Relaxed structures: VFe2Al

In VFe2Al, every V atom was replaced by Nb, Mo or W. Each began in the structure of VFe2Al, and the atoms and the lattice relaxed within its symmetry.

WFe2Al (Fm-3m), spin-polarized, not the ground state, relaxed in r2SCAN (VASP):
{"group": "Fm-3m", "cell": {"a": 5.821}, "sites": [["Al", "4a", 0, 0, 0], ["Fe", "8c", 0.25, 0.25, 0.25], ["W", "4b", 0, 0, 0.5]]}

NbFe2Al (Fm-3m), held on the lattice of VFe2Al, spin-polarized, relaxed in PBEsol (Quantum ESPRESSO):
{"group": "Fm-3m", "cell": {"a": 5.637}, "sites": [["Al", "4a", 0, 0, 0], ["Fe", "8c", 0.25, 0.25, 0.25], ["Nb", "4b", 0, 0, 0.5]]}
